Relaxed structures: Zr2TaNb2N5

A uniaxial stress strained Zr2TaNb2N5 along [100]. Positive strain is tensile. Indices refer to the conventional cell of the ordered crystal (Imm2). The atoms and the rest of the lattice relaxed, so that the only stress is the imposed one.

Zr2TaNb2N5 (Imm2), unstable to distortion according to a learned potential, relaxed in PBE (VASP):
{"group": "Imm2", "cell": {"a": 3.174, "b": 4.471, "c": 15.936}, "sites": [["N", "2a", 0, 0, 0.2008], ["N", "2a", 0, 0, 0.401], ["N", "2a", 0, 0, 0.6014], ["N", "2a", 0, 0, 0.8018], ["N", "2a", 0, 0, 0.9945], ["Nb", "2b", 0, 0.5, 0.5984], ["Nb", "2b", 0, 0.5, 0.8037], ["Ta", "2b", 0, 0.5, 0.3956], ["Zr", "2b", 0, 0.5, 0.0022], ["Zr", "2b", 0, 0.5, 0.2006]]}

Zr2TaNb2N5 (Imm2), +1% uniaxial strain along [100], relaxed in r2SCAN (VASP):
{"group": "Imm2", "cell": {"a": 3.193, "b": 4.453, "c": 15.864}, "sites": [["N", "2a", 0, 0, 0.2014], ["N", "2a", 0, 0, 0.4021], ["N", "2a", 0, 0, 0.6015], ["N", "2a", 0, 0, 0.801], ["N", "2a", 0, 0, 0.9935], ["Nb", "2b", 0, 0.5, 0.5984], ["Nb", "2b", 0, 0.5, 0.8048], ["Ta", "2b", 0, 0.5, 0.3945], ["Zr", "2b", 0, 0.5, 0.0026], ["Zr", "2b", 0, 0.5, 0.2003]]}

Zr2TaNb2N5 (Imm2), +1% uniaxial strain along [100], relaxed in PBE (VASP):
{"group": "Imm2", "cell": {"a": 3.205, "b": 4.47, "c": 15.84}, "sites": [["N", "2a", 0, 0, 0.2006], ["N", "2a", 0, 0, 0.4008], ["N", "2a", 0, 0, 0.6015], ["N", "2a", 0, 0, 0.8019], ["N", "2a", 0, 0, 0.9947], ["Nb", "2b", 0, 0.5, 0.5985], ["Nb", "2b", 0, 0.5, 0.8033], ["Ta", "2b", 0, 0.5, 0.3959], ["Zr", "2b", 0, 0.5, 0.0021], ["Zr", "2b", 0, 0.5, 0.2007]]}

Zr2TaNb2N5 (Imm2), +2% uniaxial strain along [100], relaxed in r2SCAN (VASP):
{"group": "Imm2", "cell": {"a": 3.225, "b": 4.451, "c": 15.769}, "sites": [["N", "2a", 0, 0, 0.2012], ["N", "2a", 0, 0, 0.4018], ["N", "2a", 0, 0, 0.6015], ["N", "2a", 0, 0, 0.8011], ["N", "2a", 0, 0, 0.9937], ["Nb", "2b", 0, 0.5, 0.5986], ["Nb", "2b", 0, 0.5, 0.8043], ["Ta", "2b", 0, 0.5, 0.3948], ["Zr", "2b", 0, 0.5, 0.0025], ["Zr", "2b", 0, 0.5, 0.2004]]}

Zr2TaNb2N5 (Imm2), +2% uniaxial strain along [100], relaxed in PBE (VASP):
{"group": "Imm2", "cell": {"a": 3.237, "b": 4.467, "c": 15.752}, "sites": [["N", "2a", 0, 0, 0.2005], ["N", "2a", 0, 0, 0.4006], ["N", "2a", 0, 0, 0.6015], ["N", "2a", 0, 0, 0.802], ["N", "2a", 0, 0, 0.9948], ["Nb", "2b", 0, 0.5, 0.5987], ["Nb", "2b", 0, 0.5, 0.803], ["Ta", "2b", 0, 0.5, 0.3962], ["Zr", "2b", 0, 0.5, 0.002], ["Zr", "2b", 0, 0.5, 0.2008]]}

Zr2TaNb2N5 (Imm2), +3% uniaxial strain along [100], relaxed in r2SCAN (VASP):
{"group": "Imm2", "cell": {"a": 3.257, "b": 4.448, "c": 15.684}, "sites": [["N", "2a", 0, 0, 0.201], ["N", "2a", 0, 0, 0.4017], ["N", "2a", 0, 0, 0.6015], ["N", "2a", 0, 0, 0.8013], ["N", "2a", 0, 0, 0.9939], ["Nb", "2b", 0, 0.5, 0.5987], ["Nb", "2b", 0, 0.5, 0.804], ["Ta", "2b", 0, 0.5, 0.3951], ["Zr", "2b", 0, 0.5, 0.0023], ["Zr", "2b", 0, 0.5, 0.2005]]}

Zr2TaNb2N5 (Imm2), +3% uniaxial strain along [100], relaxed in PBE (VASP):
{"group": "Imm2", "cell": {"a": 3.269, "b": 4.464, "c": 15.673}, "sites": [["N", "2a", 0, 0, 0.2004], ["N", "2a", 0, 0, 0.4005], ["N", "2a", 0, 0, 0.6015], ["N", "2a", 0, 0, 0.8021], ["N", "2a", 0, 0, 0.9949], ["Nb", "2b", 0, 0.5, 0.5989], ["Nb", "2b", 0, 0.5, 0.8027], ["Ta", "2b", 0, 0.5, 0.3963], ["Zr", "2b", 0, 0.5, 0.0019], ["Zr", "2b", 0, 0.5, 0.2009]]}

Zr2TaNb2N5 (Imm2), +3% uniaxial strain along [100], other dimensions held, relaxed in r2SCAN (VASP):
{"group": "Imm2", "cell": {"a": 3.257, "b": 4.454, "c": 15.97}, "sites": [["N", "2a", 0, 0, 0.2017], ["N", "2a", 0, 0, 0.4026], ["N", "2a", 0, 0, 0.6014], ["N", "2a", 0, 0, 0.8005], ["N", "2a", 0, 0, 0.9929], ["Nb", "2b", 0, 0.5, 0.5987], ["Nb", "2b", 0, 0.5, 0.8058], ["Ta", "2b", 0, 0.5, 0.3936], ["Zr", "2b", 0, 0.5, 0.0027], ["Zr", "2b", 0, 0.5, 0.2]]}

Zr2TaNb2N5 (Imm2), +3% uniaxial strain along [100], other dimensions held, relaxed in PBE (VASP):
{"group": "Imm2", "cell": {"a": 3.269, "b": 4.471, "c": 15.937}, "sites": [["N", "2a", 0, 0, 0.2009], ["N", "2a", 0, 0, 0.4013], ["N", "2a", 0, 0, 0.6014], ["N", "2a", 0, 0, 0.8015], ["N", "2a", 0, 0, 0.994], ["Nb", "2b", 0, 0.5, 0.5987], ["Nb", "2b", 0, 0.5, 0.8043], ["Ta", "2b", 0, 0.5, 0.3951], ["Zr", "2b", 0, 0.5, 0.0023], ["Zr", "2b", 0, 0.5, 0.2005]]}
